Computed properties of SrAl2Te4 (P4/nbm)

The starting structure is a guess, made by putting other elements into another crystal's structure, and relaxing or resizing it with learned potentials.

Method
VASP relaxed the cell in HSE06, with PBE PAW potentials (Al, Sr_sv, Te_GW), a 450 eV cutoff, Gaussian smearing of 0.02 eV, 25% exact exchange screened at 0.2 1/Å, Pulay mixing, and energies, forces and stresses corrected to twice the k-points along each axis by r2SCAN's change. A copy was also relaxed with r2SCAN (VASP).

Computing times, on virtual CPUs of a shared Intel Xeon server
Method | k-points | One run
HSE06 (VASP) | 2×2×3 | 5.3 min on 8 CPUs
r2SCAN (VASP) | 3×3×4 | 3.1 min on 2 CPUs
r2SCAN+rVV10 (VASP) | 3×3×4 | 8.9 min on 1 CPU
TASK (VASP) | 3×3×4 | 5 min on 1 CPU
One run is the wall time to compute the 14-atom cell from scratch, at fixed geometry with those k-points, plus any analysis of its bands, orbitals and charges, which differs between methods. Semilocal runs correct the energies, forces and stresses of HSE06 (VASP) for a coarse k-mesh, and a single run's time leaves them out.

Spin-orbit coupling is left out of the properties listed below, though the crystal holds Te. The HSE06 k-mesh is coarse, which can put its gap about 0.05 eV off.

Properties
Band gap (eV): HSE06 gives 2.18, r2SCAN gives 1.89
Formation energy (eV/atom): HSE06 gives −1.009, r2SCAN gives −1.017
Volume per atom (Å³): HSE06 gives 33.44, r2SCAN gives 33.84

In HSE06 the gap is direct; the valence edge is mainly Te p; the conduction edge is mainly Al s and Te p. TASK in the program VASP disagrees on the band gap, giving 2.88 eV. PBEsol in the program GPAW disagrees on the band gap, giving 1.30 eV.

Experiment
A sample of this composition has been made, with a cell that fits I4/mcm (Franke et al., 1972).

Stability
At 0 K, PBEsol in the program GPAW finds no imaginary vibration at the zone centre.

Structure
The crystal is tetragonal (P4/nbm). Its primitive cell in POSCAR format:
SrAl2Te4
1.0
8.349 0 0
0 8.349 0
0 0 6.7153
Al Sr Te
4 2 8
Direct
0.5 0 0
0 0.5 0
0.5 0 0.5
0 0.5 0.5
0 0 0
0.5 0.5 0
0.8285 0.6715 0.2486
0.6715 0.8285 0.7514
0.3285 0.8285 0.2486
0.1715 0.6715 0.7514
0.1715 0.3285 0.2486
0.3285 0.1715 0.7514
0.6715 0.1715 0.2486
0.8285 0.3285 0.7514